Relaxed structures: V3Ni

In V3Ni, one V atom in 24 was replaced by Ti, Nb or Mo. All runs used one cell of 32 atoms, in which the atoms and the lattice relaxed.

V3Ni (Pm-3n), relaxed in HISS:
{"group": "Pm-3n", "cell": {"a": 4.597}, "sites": [["Ni", "2a", 0, 0, 0], ["V", "6d", 0, 0.25, 0.5]]}

Ti substituting for V in V3Ni (Pm-3n), 1 in 24, relaxed in r2SCAN:
{"group": "I-4m2", "cell": {"a": 9.289, "c": 9.299}, "sites": [["Ni", "8i", 0, 0.2488, 0.8746], ["Ni", "8i", 0, 0.25, 0.3733], ["Ti", "2d", 0, 0.5, 0.75], ["V", "2a", 0, 0, 0], ["V", "2b", 0, 0, 0.5], ["V", "2c", 0, 0.5, 0.25], ["V", "4e", 0, 0, 0.2494], ["V", "4f", 0, 0.5, 0.0075], ["V", "16j", 0.125, 0.2496, 0.1242], ["V", "16j", 0.1253, 0.2479, 0.6237]]}

Ti substituting for V in V3Ni (Pm-3n), 1 in 24, relaxed in PBEsol:
{"group": "I-4m2", "cell": {"a": 9.237, "c": 9.243}, "sites": [["Ni", "8i", 0, 0.2489, 0.8747], ["Ni", "8i", 0, 0.2501, 0.3736], ["Ti", "2d", 0, 0.5, 0.75], ["V", "2a", 0, 0, 0], ["V", "2b", 0, 0, 0.5], ["V", "2c", 0, 0.5, 0.25], ["V", "4e", 0, 0, 0.2495], ["V", "4f", 0, 0.5, 0.0067], ["V", "16j", 0.1249, 0.2497, 0.1243], ["V", "16j", 0.1254, 0.2479, 0.6238]]}

Ti substituting for V in V3Ni (Pm-3n), 1 in 24, relaxed in HSE06:
{"group": "I-4m2", "cell": {"a": 9.241, "c": 9.261}, "sites": [["Ni", "8i", 0, 0.2489, 0.873], ["Ni", "8i", 0, 0.2506, 0.3714], ["Ti", "2d", 0, 0.5, 0.75], ["V", "2a", 0, 0, 0], ["V", "2b", 0, 0, 0.5], ["V", "2c", 0, 0.5, 0.25], ["V", "4e", 0, 0, 0.2491], ["V", "4f", 0, 0.5, 0.0082], ["V", "16j", 0.125, 0.2474, 0.6228], ["V", "16j", 0.1252, 0.2493, 0.1231]]}

Ti substituting for V in V3Ni (Pm-3n), 1 in 24, relaxed in HISS:
{"group": "I-4m2", "cell": {"a": 9.226, "c": 9.243}, "sites": [["Ni", "8i", 0, 0.2482, 0.8742], ["Ni", "8i", 0, 0.2484, 0.3741], ["Ti", "2d", 0, 0.5, 0.75], ["V", "2a", 0, 0, 0], ["V", "2b", 0, 0, 0.5], ["V", "2c", 0, 0.5, 0.25], ["V", "4e", 0, 0, 0.2499], ["V", "4f", 0, 0.5, 0.0158], ["V", "16j", 0.1246, 0.2489, 0.6249], ["V", "16j", 0.1269, 0.2492, 0.1238]]}

Nb substituting for V in V3Ni (Pm-3n), 1 in 24, relaxed in r2SCAN:
{"group": "I-4m2", "cell": {"a": 9.309, "c": 9.318}, "sites": [["Nb", "2d", 0, 0.5, 0.75], ["Ni", "8i", 0, 0.2469, 0.8767], ["Ni", "8i", 0, 0.2504, 0.3743], ["V", "2a", 0, 0, 0], ["V", "2b", 0, 0, 0.5], ["V", "2c", 0, 0.5, 0.25], ["V", "4e", 0, 0, 0.2498], ["V", "4f", 0, 0.5, 0.0091], ["V", "16j", 0.1248, 0.2497, 0.1247], ["V", "16j", 0.1259, 0.2468, 0.6238]]}

Nb substituting for V in V3Ni (Pm-3n), 1 in 24, relaxed in PBEsol:
{"group": "I-4m2", "cell": {"a": 9.254, "c": 9.267}, "sites": [["Nb", "2d", 0, 0.5, 0.75], ["Ni", "8i", 0, 0.2469, 0.8769], ["Ni", "8i", 0, 0.2503, 0.3742], ["V", "2a", 0, 0, 0], ["V", "2b", 0, 0, 0.5], ["V", "2c", 0, 0.5, 0.25], ["V", "4e", 0, 0, 0.2497], ["V", "4f", 0, 0.5, 0.009], ["V", "16j", 0.1249, 0.2498, 0.1248], ["V", "16j", 0.1258, 0.2469, 0.6238]]}

Nb substituting for V in V3Ni (Pm-3n), 1 in 24, relaxed in HSE06:
{"group": "I-4m2", "cell": {"a": 9.267, "c": 9.268}, "sites": [["Nb", "2d", 0, 0.5, 0.75], ["Ni", "8i", 0, 0.2475, 0.8773], ["Ni", "8i", 0, 0.2509, 0.3747], ["V", "2a", 0, 0, 0], ["V", "2b", 0, 0, 0.5], ["V", "2c", 0, 0.5, 0.25], ["V", "4e", 0, 0, 0.2498], ["V", "4f", 0, 0.5, 0.01], ["V", "16j", 0.1252, 0.2494, 0.1249], ["V", "16j", 0.1258, 0.2464, 0.6241]]}

Mo substituting for V in V3Ni (Pm-3n), 1 in 24, relaxed in r2SCAN:
{"group": "I-4m2", "cell": {"a": 9.291, "c": 9.296}, "sites": [["Mo", "2d", 0, 0.5, 0.75], ["Ni", "8i", 0, 0.2461, 0.8783], ["Ni", "8i", 0, 0.2495, 0.3758], ["V", "2a", 0, 0, 0], ["V", "2b", 0, 0, 0.5], ["V", "2c", 0, 0.5, 0.25], ["V", "4e", 0, 0, 0.2505], ["V", "4f", 0, 0.5, 0.0041], ["V", "16j", 0.1253, 0.2507, 0.1256], ["V", "16j", 0.1255, 0.2497, 0.6255]]}

Mo substituting for V in V3Ni (Pm-3n), 1 in 24, relaxed in PBEsol:
{"group": "I-4m2", "cell": {"a": 9.236, "c": 9.247}, "sites": [["Mo", "2d", 0, 0.5, 0.75], ["Ni", "8i", 0, 0.2464, 0.878], ["Ni", "8i", 0, 0.2496, 0.3754], ["V", "2a", 0, 0, 0], ["V", "2b", 0, 0, 0.5], ["V", "2c", 0, 0.5, 0.25], ["V", "4e", 0, 0, 0.2504], ["V", "4f", 0, 0.5, 0.0044], ["V", "16j", 0.1253, 0.2506, 0.1255], ["V", "16j", 0.1255, 0.2496, 0.6253]]}

Mo substituting for V in V3Ni (Pm-3n), 1 in 24, relaxed in HSE06:
{"group": "I-4m2", "cell": {"a": 9.245, "c": 9.249}, "sites": [["Mo", "2d", 0, 0.5, 0.75], ["Ni", "8i", 0, 0.2471, 0.8809], ["Ni", "8i", 0, 0.2498, 0.379], ["V", "2a", 0, 0, 0], ["V", "2b", 0, 0, 0.5], ["V", "2c", 0, 0.5, 0.25], ["V", "4e", 0, 0, 0.2505], ["V", "4f", 0, 0.5, 0.0055], ["V", "16j", 0.1254, 0.2503, 0.127], ["V", "16j", 0.1255, 0.2495, 0.6271]]}

Mo substituting for V in V3Ni (Pm-3n), 1 in 24, relaxed in HISS:
{"group": "I-4m2", "cell": {"a": 9.211, "c": 9.235}, "sites": [["Mo", "2d", 0, 0.5, 0.75], ["Ni", "8i", 0, 0.2458, 0.8814], ["Ni", "8i", 0, 0.2477, 0.3803], ["V", "2a", 0, 0, 0], ["V", "2b", 0, 0, 0.5], ["V", "2c", 0, 0.5, 0.25], ["V", "4e", 0, 0, 0.2501], ["V", "4f", 0, 0.5, 0.0068], ["V", "16j", 0.1255, 0.2507, 0.6273], ["V", "16j", 0.1256, 0.252, 0.1272]]}
